Relaxed structures: Na2LiIrCl6

One point defect at a time was put into Na2LiIrCl6: Li vacancy; Cl vacancy (site 1 of 2); H interstitial. The perfect cell has 40 atoms. Its lattice was held, and the atoms relaxed.

A neutral Li vacancy in Na2LiIrCl6 (R3), 40-atom cell, spin-polarized, relaxed in r2SCAN:
{"group": "R3", "cell": {"a": 12.891, "c": 19.764}, "sites": [["Cl", "9b", 0.0093, 0.8385, 0.5721], ["Cl", "9b", 0.0104, 0.3543, 0.2424], ["Cl", "9b", 0.0104, 0.6549, 0.1045], ["Cl", "9b", 0.012, 0.8551, 0.2395], ["Cl", "9b", 0.0159, 0.1949, 0.4323], ["Cl", "9b", 0.148, 0.0005, 0.1], ["Cl", "9b", 0.1537, 0.6915, 0.5852], ["Cl", "9b", 0.1809, 0.4857, 0.4431], ["Ir", "3a", 0, 0, 0.171], ["Ir", "9b", 0.0053, 0.5041, 0.1755], ["Li", "9b", 0.0072, 0.4988, 0.8283], ["Na", "3a", 0, 0, 0.4898], ["Na", "3a", 0, 0, 0.9862], ["Na", "9b", 0.0059, 0.5037, 0.5069], ["Na", "9b", 0.17, 0.8225, 0.3335]]}

A neutral Li vacancy in Na2LiIrCl6 (R3), 40-atom cell, spin-polarized, relaxed in PBEsol:
{"group": "R3", "cell": {"a": 12.827, "c": 19.935}, "sites": [["Cl", "9b", 0.0062, 0.8401, 0.5688], ["Cl", "9b", 0.011, 0.6893, 0.4392], ["Cl", "9b", 0.0112, 0.3206, 0.5746], ["Cl", "9b", 0.0133, 0.8567, 0.2376], ["Cl", "9b", 0.0177, 0.2, 0.4317], ["Cl", "9b", 0.1473, 0.0008, 0.1008], ["Cl", "9b", 0.1477, 0.6927, 0.5868], ["Cl", "9b", 0.1786, 0.0311, 0.7799], ["Ir", "3a", 0, 0, 0.1704], ["Ir", "9b", 0.007, 0.5063, 0.1757], ["Li", "9b", 0.0054, 0.4971, 0.8298], ["Na", "3a", 0, 0, 0.4831], ["Na", "3a", 0, 0, 0.9827], ["Na", "9b", 0.0073, 0.5038, 0.5073], ["Na", "9b", 0.1732, 0.8174, 0.3348]]}

A neutral Cl vacancy (site 1 of 2) in Na2LiIrCl6 (R3), 40-atom cell, spin-polarized, relaxed in r2SCAN:
39
Lattice="0 -7.4428 -6.588 -6.4456 3.7214 -6.588 6.4456 3.7214 -6.588" pbc="T T T"
Na -3.241 -1.867 -16.397
Na 3.205 -1.909 -16.281
Ir -0.002 0.03 -16.29
Na -0.058 3.803 -16.275
Cl -0.936 -1.685 -14.932
Cl 1.94 0.092 -14.925
Cl -1.045 1.669 -14.942
Na -6.359 -3.681 -13.172
Cl 1.023 -2.141 -11.202
Cl 4.08 0.112 -11.194
Cl -2.281 0.179 -11.201
Cl -2.156 3.486 -11.167
Cl -1.939 -3.68 -11.132
Cl 4.552 -3.639 -11.124
Cl -5.443 -2.058 -11.088
Cl 0.904 5.787 -11.108
Li 3.222 -1.875 -9.953
Li -3.214 -1.827 -9.985
Na 0.083 0.01 -9.861
Ir -0.005 -3.731 -9.761
Ir 3.179 1.77 -9.778
Ir -3.172 1.856 -9.768
Li -0.117 3.95 -9.787
Cl -0.995 -2.032 -8.452
Cl -1.193 1.922 -8.484
Cl 1.983 3.406 -8.538
Cl -0.913 -5.408 -8.37
Cl 1.947 -3.658 -8.419
Cl 2.322 0.045 -8.423
Cl -4.063 0.118 -8.425
Cl -4.146 3.494 -8.371
Cl 5.284 2.105 -8.328
Na -3.043 -1.907 -6.653
Na 3.176 -1.865 -6.605
Na -0.023 3.642 -6.575
Cl -2.371 -0.277 -4.615
Cl 1.328 -1.786 -4.539
Cl 0.85 1.973 -4.54
Li -0.132 -0.069 -3.351

A neutral Cl vacancy (site 1 of 2) in Na2LiIrCl6 (R3), 40-atom cell, spin-polarized, relaxed in PBEsol:
39
Lattice="0 -7.4054 -6.6451 -6.4132 3.7027 -6.6451 6.4132 3.7027 -6.6451" pbc="T T T"
Na -3.221 -1.857 -16.545
Na 3.191 -1.913 -16.409
Ir 0.002 0.031 -16.434
Na -0.073 3.793 -16.415
Cl -0.915 -1.672 -15.089
Cl 1.929 0.11 -15.088
Cl -1.045 1.649 -15.101
Na -6.332 -3.667 -13.272
Cl 1.012 -2.133 -11.28
Cl 4.035 0.108 -11.268
Cl -2.272 0.186 -11.267
Cl -1.92 -3.659 -11.206
Cl 4.544 -3.617 -11.2
Cl -5.418 -2.056 -11.164
Cl -2.15 3.455 -11.247
Cl 0.896 5.765 -11.181
Li 3.204 -1.876 -10.009
Li -3.198 -1.824 -10.04
Na 0.107 0.039 -9.951
Ir -0.003 -3.705 -9.853
Ir -3.162 1.847 -9.86
Li -0.113 3.913 -9.866
Ir 3.172 1.744 -9.849
Cl -0.992 -2.021 -8.561
Cl -1.204 1.933 -8.582
Cl 1.963 3.354 -8.634
Cl -0.886 -5.378 -8.473
Cl 1.935 -3.623 -8.529
Cl 2.337 0.03 -8.508
Cl -4.039 0.123 -8.526
Cl -4.16 3.467 -8.491
Cl 5.218 2.128 -8.434
Na -3.005 -1.901 -6.704
Na 3.164 -1.871 -6.65
Na -0.024 3.629 -6.625
Cl 1.329 -1.78 -4.565
Cl -2.375 -0.306 -4.627
Cl 0.838 1.979 -4.566
Li -0.099 -0.044 -3.357

A neutral H interstitial in Na2LiIrCl6 (R3), 40-atom cell, spin-polarized, relaxed in r2SCAN:
41
Lattice="0 -7.4428 -6.588 -6.4456 3.7214 -6.588 6.4456 3.7214 -6.588" pbc="T T T"
Na 3.213 -1.883 -16.349
Ir 0.001 0.013 -16.295
Na 0.055 3.766 -16.305
Na -3.236 -1.853 -16.041
Cl 1.998 0.136 -15.031
Cl -0.803 -1.739 -14.912
Cl -1.02 1.668 -14.937
Na 6.235 -3.691 -13.101
Na -3.204 1.888 -13.131
Cl -2.25 -0.387 -11.776
Cl -1.846 -3.831 -11.221
Cl 1.069 -2.158 -11.163
Cl 1.336 1.966 -11.192
Cl -5.507 -2.075 -11.141
Cl 4.144 0.166 -11.132
Cl -2.154 3.577 -11.067
Cl 0.895 5.787 -11.137
Cl 4.469 -3.706 -11.013
H -2.9 0.761 -10.59
Li -3.173 -2.007 -10.186
Na -0.113 0 -10.032
Li 3.208 -1.836 -9.901
Li 0.096 3.794 -9.919
Ir 0.006 -3.732 -9.743
Ir 3.215 1.843 -9.742
Ir -3.163 2.036 -9.632
Cl -1.113 -2.025 -8.541
Cl 2.226 0.119 -8.454
Cl -4.031 0.224 -8.365
Cl -1.194 1.974 -8.391
Cl 2.183 3.494 -8.393
Cl -0.955 -5.389 -8.347
Cl 1.874 -3.555 -8.301
Cl 5.112 1.889 -8.33
Cl -4.488 3.579 -8.146
Na -3.152 -1.836 -6.618
Na 0.121 3.655 -6.552
Cl 1.371 -1.659 -4.463
Cl -2.154 -0.255 -4.51
Cl 0.997 1.991 -4.444
Li 0.009 0.057 -3.23

A neutral H interstitial in Na2LiIrCl6 (R3), 40-atom cell, spin-polarized, relaxed in PBEsol:
41
Lattice="0 -7.4054 -6.6451 -6.4132 3.7027 -6.6451 6.4132 3.7027 -6.6451" pbc="T T T"
Na 3.197 -1.866 -16.474
Ir -0.004 0.015 -16.441
Na -3.225 -1.866 -16.063
Cl 1.987 0.187 -15.214
Cl -1.023 1.667 -15.117
Cl -0.757 -1.712 -15.036
Na 6.152 -3.714 -13.197
Na -3.167 1.863 -13.227
Cl -2.242 -0.436 -11.932
Cl -1.808 -3.819 -11.286
Cl -5.515 -2.091 -11.254
Cl 1.331 1.98 -11.263
Cl 1.065 -2.168 -11.223
Cl 4.087 0.172 -11.222
Cl 0.879 5.756 -11.197
Cl 4.435 -3.727 -11.059
Cl -2.139 3.592 -11.14
H -2.786 0.809 -10.714
Li -3.167 -1.942 -10.276
Na -0.156 0.011 -10.154
Li 3.19 -1.832 -9.954
Li 0.093 3.779 -9.951
Na -6.357 0.056 -9.866
Ir 0.01 -3.715 -9.81
Ir 3.189 1.832 -9.831
Ir -3.144 2.057 -9.748
Cl -1.12 -2.021 -8.645
Cl 2.205 0.118 -8.566
Cl -3.956 0.183 -8.58
Cl -1.189 2.012 -8.502
Cl 2.176 3.46 -8.478
Cl -0.933 -5.361 -8.426
Cl 1.848 -3.514 -8.37
Cl 5.075 1.865 -8.443
Cl -4.503 3.478 -8.208
Na -3.142 -1.807 -6.669
Na 0.144 3.605 -6.576
Cl 1.381 -1.61 -4.508
Cl -2.147 -0.263 -4.52
Cl 1.01 1.979 -4.416
Li 0.003 0.046 -3.226
